Bi2SO6 (C2/c)

The starting structure is a calculated one from the Open Quantum Materials Database.

Method
HSE06: hybrid DFT (our DFT code), gave the structure
r2SCAN: meta-GGA DFT (our DFT code), relaxed for itself
MACE-MPA-0: machine-learned potential, relaxed for itself

Computing times, on virtual CPUs of a shared AMD EPYC server
Method | k-points | One run
HSE06 (our DFT code) | 5×5×3 | 76 s on 4 CPUs
r2SCAN (our DFT code) | 5×5×3 | 72 s on 1 CPU
TM (VASP) | 5×5×3 | not given
HISS (our DFT code) | 4×4×2 | 87 s on 2 CPUs
MACE-MPA-0 | n/a | under 1 s on 1 CPU
One run is the wall time to compute the 18-atom cell from scratch, at fixed geometry with those k-points, plus any analysis of its bands, orbitals and charges, which differs between methods. Semilocal runs correct the energies, forces and stresses of HISS (our DFT code) for a coarse k-mesh, and a single run's time leaves them out.

Spin-orbit coupling is left out of the properties listed below, though the crystal holds Bi. The formation energy's elemental references include the S8 molecule.

Structure
The crystal is monoclinic (C2/c). Its primitive cell in fractional coordinates:
a, b, c = 7.396, 7.396, 8.214 Å; α, β, γ = 105.8°, 105.8°, 33.7°
O 0.7608 0.2632 0.4003
O 0.2392 0.7368 0.5997
O 0.7368 0.2392 0.0997
O 0.2632 0.7608 0.9003
O 0.7332 0.4455 0.7765
O 0.2668 0.5545 0.2235
O 0.5545 0.2668 0.7235
O 0.4455 0.7332 0.2765
O 0.7829 0.7155 0.6222
O 0.2171 0.2845 0.3778
O 0.2845 0.2171 0.8778
O 0.7155 0.7829 0.1222
S 0.5477 0.4523 0.25
S 0.4523 0.5477 0.75
Bi 0.1943 0.1426 0.0843
Bi 0.8057 0.8574 0.9157
Bi 0.8574 0.8057 0.4157
Bi 0.1426 0.1943 0.5843

Properties
Property | Method and value
Band gap (eV) | HSE06 gives 4.11, r2SCAN gives 3.34
Formation energy (eV/atom) | HSE06 gives −1.342, r2SCAN gives −1.483, MACE-MPA-0 gives −1.566
Volume per atom (Å³) | HSE06 gives 13.28, r2SCAN gives 13.12, MACE-MPA-0 gives 13.14
Bulk modulus (GPa) | MACE-MPA-0 gives 112

In HSE06 the gap is indirect. r2SCAN+rVV10 in our DFT code has no result, as its relaxation didn't settle in 14 steps.

Stability
At 0 K, PBEsol in our DFT code finds no imaginary vibration at the zone centre.